Relaxed structures: Rb2Zn3O4

One point defect at a time was put into Rb2Zn3O4: O vacancy (site 1 of 2); Rb vacancy; Zn interstitial. The perfect cell has 36 atoms. Its lattice was held, and the atoms relaxed.

Rb2Zn3O4 (C2/c), relaxed in r2SCAN:
{"group": "C2/c", "cell": {"a": 15.212, "b": 6.492, "c": 5.737, "beta": 101.26}, "sites": [["O", "8f", 0.0644, 0.3427, 0.0406], ["O", "8f", 0.2409, 0.38, 0.7895], ["Rb", "8f", 0.1156, 0.1335, 0.5005], ["Zn", "4e", 0, 0.4838, 0.75], ["Zn", "8f", 0.1948, 0.3854, 0.0889]]}

Rb2Zn3O4 (C2/c), relaxed in PBEsol:
{"group": "C2/c", "cell": {"a": 15.14, "b": 6.468, "c": 5.741, "beta": 101.63}, "sites": [["O", "8f", 0.0635, 0.3402, 0.0418], ["O", "8f", 0.2403, 0.3801, 0.7898], ["Rb", "8f", 0.1166, 0.1335, 0.4973], ["Zn", "4e", 0, 0.4827, 0.75], ["Zn", "8f", 0.1941, 0.3854, 0.0875]]}

A neutral O vacancy (site 1 of 2) in Rb2Zn3O4 (C2/c), 36-atom cell, relaxed in r2SCAN:
35
Lattice="-7.6061 3.2459 -0.0163 1.1326 6.4918 -5.6244 1.1326 -6.4918 -5.6244" pbc="T T T"
O -1.976 0.768 -9.627
Zn -1.17 2.525 -8.995
O 0.785 2.271 -8.744
Rb -0.032 -0.894 -8.4
Rb -4.132 4.069 -8.423
O -4.956 1.061 -8.217
Zn -3.029 0.753 -7.948
O -2.161 2.478 -7.281
Zn 1.411 3.127 -7.052
Zn -6.03 -0.127 -6.906
O -2.597 -0.765 -6.799
O -2.581 5.701 -6.823
Zn -1.78 -2.481 -6.105
Zn -1.708 3.989 -6.126
O 0.177 -2.236 -5.844
O 0.217 4.246 -5.849
Rb -0.671 -5.647 -5.65
Rb -4.71 8.775 -5.651
Rb -0.667 0.871 -5.603
Rb -4.688 2.477 -5.636
O -5.533 5.477 -5.411
Zn -3.845 -0.676 -5.242
Zn -3.595 5.733 -5.123
O -2.911 -2.441 -4.481
O -2.727 4.023 -4.432
Zn -6.669 0.127 -4.279
Zn -6.756 6.588 -4.199
O -3.133 0.786 -4.038
Zn -2.265 2.5 -3.271
Rb -1.243 -0.912 -2.873
O -0.332 2.252 -2.938
Rb -5.27 4.084 -2.832
O -6.097 1.018 -2.608
Zn -4.164 0.729 -2.36
O -3.349 2.463 -1.621

A neutral O vacancy (site 1 of 2) in Rb2Zn3O4 (C2/c), 36-atom cell, relaxed in PBEsol:
35
Lattice="-7.5698 3.2339 0.0123 1.1483 6.4678 -5.6247 1.1483 -6.4678 -5.6247" pbc="T T T"
O -1.938 0.763 -9.61
Zn -1.121 2.514 -8.981
O 0.829 2.246 -8.752
Rb -0.018 -0.89 -8.379
Rb -4.058 4.05 -8.415
O -4.916 1.076 -8.186
Zn -2.994 0.751 -7.936
O -2.109 2.467 -7.269
Zn 1.431 3.105 -7.055
Zn -5.975 -0.126 -6.881
O -2.574 -0.761 -6.779
O -2.55 5.679 -6.807
Zn -1.745 -2.471 -6.085
Zn -1.666 3.974 -6.107
O 0.255 4.246 -5.854
O 0.208 -2.218 -5.849
Rb -0.664 -5.624 -5.631
Rb -0.666 0.866 -5.576
Rb -4.623 2.467 -5.625
Rb -4.649 8.74 -5.648
O -5.501 5.439 -5.381
Zn -3.825 -0.672 -5.228
Zn -3.568 5.709 -5.113
O -2.882 -2.431 -4.469
O -2.686 4.007 -4.418
Zn -6.616 0.131 -4.254
Zn -6.707 6.571 -4.172
O -3.107 0.782 -4.021
Zn -2.234 2.49 -3.249
Rb -1.247 -0.913 -2.85
O -0.305 2.231 -2.938
Rb -5.221 4.073 -2.82
O -6.071 1.028 -2.578
Zn -4.145 0.725 -2.351
O -3.322 2.454 -1.607

A neutral Rb vacancy in Rb2Zn3O4 (C2/c), 36-atom cell, spin-polarized, relaxed in r2SCAN:
35
Lattice="-7.6061 3.2459 -0.0163 1.1326 6.4918 -5.6244 1.1326 -6.4918 -5.6244" pbc="T T T"
Rb -3.807 2.557 -10.815
O -1.974 0.777 -9.602
Zn -1.172 2.539 -8.935
O 0.748 2.278 -8.668
Rb 0.03 -0.861 -8.484
O -4.95 0.909 -8.256
Zn -3.031 0.712 -7.939
O -2.195 2.439 -7.274
Zn -6.18 -0.123 -7.057
Zn -6.129 6.368 -7.048
O -2.574 -0.792 -6.793
O -2.53 5.756 -6.765
Zn -1.7 -2.504 -6.167
Zn -1.765 4 -6.197
Rb -4.719 2.636 -5.975
O 0.228 -2.258 -5.864
O 0.17 4.204 -5.86
Rb -0.62 -5.57 -5.619
Rb -0.627 0.847 -5.647
O -5.532 -1.045 -5.442
O -5.523 5.47 -5.392
Zn -3.634 -0.777 -5.082
Zn -3.608 5.773 -5.121
O -2.688 -2.455 -4.479
O -2.766 4.028 -4.476
Zn -6.668 0.048 -4.208
Zn 0.817 3.279 -4.234
O -3.197 0.785 -4.009
Zn -2.34 2.489 -3.364
O -0.413 2.202 -3.051
Rb -1.168 -0.868 -2.803
Rb -5.322 4.003 -2.788
O -6.11 1.044 -2.578
Zn -4.212 0.714 -2.298
O -3.32 2.465 -1.658

A neutral Rb vacancy in Rb2Zn3O4 (C2/c), 36-atom cell, spin-polarized, relaxed in PBEsol:
35
Lattice="-7.5698 3.2339 0.0123 1.1483 6.4678 -5.6247 1.1483 -6.4678 -5.6247" pbc="T T T"
Rb -3.742 2.552 -10.793
O -1.937 0.775 -9.585
Zn -1.13 2.534 -8.915
O 0.786 2.261 -8.675
Rb 0.04 -0.862 -8.465
O -4.908 0.92 -8.229
Zn -2.993 0.707 -7.928
O -2.147 2.424 -7.256
Zn -6.124 -0.131 -7.032
Zn -6.076 6.342 -7.024
O -2.547 -0.792 -6.777
O -2.486 5.739 -6.745
Zn -1.723 3.984 -6.18
Zn -1.664 -2.494 -6.148
Rb -4.653 2.623 -5.966
O 0.262 -2.235 -5.872
O 0.209 4.203 -5.863
Rb -0.617 -5.543 -5.591
Rb -0.624 0.839 -5.625
O -5.502 -1.056 -5.412
O -5.485 5.43 -5.371
Zn -3.606 -0.772 -5.071
Zn -3.575 5.754 -5.113
O -2.654 -2.442 -4.465
O -2.726 4.015 -4.466
Zn -6.624 0.058 -4.184
Zn 0.833 3.267 -4.238
O -3.174 0.783 -3.993
Zn -2.306 2.48 -3.35
O -0.382 2.176 -3.059
Rb -1.175 -0.861 -2.778
Rb -5.262 3.987 -2.782
O -6.08 1.05 -2.552
Zn -4.185 0.712 -2.284
O -3.285 2.456 -1.648

A neutral Zn interstitial in Rb2Zn3O4 (C2/c), 36-atom cell, relaxed in r2SCAN:
37
Lattice="-7.6061 3.2459 -0.0163 1.1326 6.4918 -5.6244 1.1326 -6.4918 -5.6244" pbc="T T T"
O -2.007 0.863 -9.709
Zn -1.437 2.646 -9.281
Zn 0.644 2.025 -8.693
Rb -4.005 4.165 -8.585
Rb -0.144 -0.934 -8.462
O -5 1.161 -8.171
Zn -3.07 0.818 -8.028
O -2.117 2.533 -7.427
O 1.285 1.145 -7.28
Zn 1.375 -3.202 -7.051
O -2.621 -0.708 -6.925
O -2.553 5.726 -6.849
Zn -5.986 6.248 -6.687
Zn -1.79 -2.435 -6.226
Zn -1.689 3.975 -6.197
O 0.125 -2.067 -5.902
O 0.225 4.247 -5.852
Rb -4.835 2.648 -5.764
Rb -4.861 8.895 -5.729
Rb -0.733 0.893 -5.57
O -5.612 -0.925 -5.485
Zn -3.696 -0.572 -5.289
Zn -3.497 5.764 -5.119
O -5.403 5.673 -4.951
O -2.963 -2.319 -4.661
O -2.742 4.005 -4.546
Zn 0.853 -2.987 -4.351
Zn 0.771 3.462 -4.107
O -3.247 0.831 -4.033
Zn -2.387 2.525 -3.361
O -0.46 2.307 -2.987
Rb -1.264 -0.984 -2.934
Rb -5.396 4.15 -2.79
O -6.2 0.836 -2.548
Zn -4.23 0.748 -2.34
O -3.436 2.506 -1.68
Rb -1.674 0.862 -0.348

A neutral Zn interstitial in Rb2Zn3O4 (C2/c), 36-atom cell, relaxed in PBEsol:
37
Lattice="-7.5698 3.2339 0.0123 1.1483 6.4678 -5.6247 1.1483 -6.4678 -5.6247" pbc="T T T"
O -1.968 0.856 -9.686
Zn -1.397 2.639 -9.259
Zn 0.689 2 -8.699
Rb -3.948 4.15 -8.565
Rb -0.132 -0.934 -8.436
O -4.956 1.171 -8.135
Zn -3.033 0.816 -8.011
O -2.072 2.523 -7.411
O 1.315 1.12 -7.273
Zn 1.395 -3.2 -7.051
O -2.59 -0.705 -6.902
O -2.519 5.707 -6.835
Zn -5.941 6.222 -6.662
Zn -1.752 -2.43 -6.203
Zn -1.646 3.963 -6.182
O 0.156 -2.046 -5.903
O 0.262 4.256 -5.854
Rb -4.777 2.633 -5.749
Rb -4.797 8.86 -5.726
Rb -0.71 0.893 -5.569
O -5.581 -0.941 -5.451
Zn -3.67 -0.567 -5.275
Zn -3.468 5.746 -5.114
O -5.369 5.635 -4.924
O -2.931 -2.31 -4.647
O -2.704 3.992 -4.539
Zn 0.862 -2.971 -4.35
Zn 0.785 3.462 -4.108
O -3.221 0.829 -4.017
Zn -2.353 2.516 -3.349
O -0.431 2.285 -2.993
Rb -1.262 -0.983 -2.92
Rb -5.343 4.142 -2.777
O -6.175 0.845 -2.518
Zn -4.209 0.747 -2.332
O -3.407 2.5 -1.673
Rb -1.679 0.863 -0.336
